Relaxed structures: GaAlAs2

A uniaxial stress strained GaAlAs2 along [1-100]. Positive strain is tensile. Indices refer to the conventional cell of the ordered crystal (R3m). On the cubic axes of the simpler crystal in which Al and Ga aren't told apart, [1-100] is of the type <211>. The atoms and the rest of the lattice relaxed, so that the only stress is the imposed one.

GaAlAs2 (R3m), -3% uniaxial strain along [1-100], relaxed in PBE (GPAW):
{"group": "Cm", "cell": {"a": 6.835, "b": 4.109, "c": 7.02, "beta": 108.19}, "sites": [["Al", "2a", 0.0016, 0, 0.0002], ["As", "2a", 0.1228, 0, 0.3724], ["As", "2a", 0.1235, 0.5, 0.8759], ["Ga", "2a", 0.0022, 0.5, 0.5015]]}

GaAlAs2 (R3m), -1.5% uniaxial strain along [1-100], relaxed in PBE (GPAW):
{"group": "Cm", "cell": {"a": 6.94, "b": 4.088, "c": 7.032, "beta": 108.85}, "sites": [["Al", "2a", 0.0006, 0, 0.9997], ["As", "2a", 0.1236, 0, 0.3729], ["As", "2a", 0.1246, 0.5, 0.8764], ["Ga", "2a", 0.0011, 0.5, 0.501]]}

GaAlAs2 (R3m), +1.5% uniaxial strain along [1-100], relaxed in PBE (GPAW):
{"group": "Cm", "cell": {"a": 7.152, "b": 4.051, "c": 7.051, "beta": 110.08}, "sites": [["Al", "2a", 0.0011, 0, 0.0014], ["As", "2a", 0.3734, 0, 0.1224], ["As", "2a", 0.3748, 0.5, 0.6262], ["Ga", "2a", 0.0007, 0.5, 0.5]]}

GaAlAs2 (R3m), +3% uniaxial strain along [1-100], relaxed in PBE (GPAW):
{"group": "Cm", "cell": {"a": 7.258, "b": 4.035, "c": 7.058, "beta": 110.66}, "sites": [["Al", "2a", 0.0018, 0, 0.0019], ["As", "2a", 0.3726, 0, 0.1217], ["As", "2a", 0.3742, 0.5, 0.6258], ["Ga", "2a", 0.0014, 0.5, 0.5006]]}

GaAlAs2 (R3m), +3% uniaxial strain along [1-100], other dimensions held, relaxed in PBE (GPAW):
{"group": "Cm", "cell": {"a": 7.257, "b": 4.068, "c": 7.066, "beta": 110.02}, "sites": [["Al", "2a", 0.0018, 0, 0.0018], ["As", "2a", 0.3728, 0, 0.1219], ["As", "2a", 0.3742, 0.5, 0.6259], ["Ga", "2a", 0.0012, 0.5, 0.5005]]}
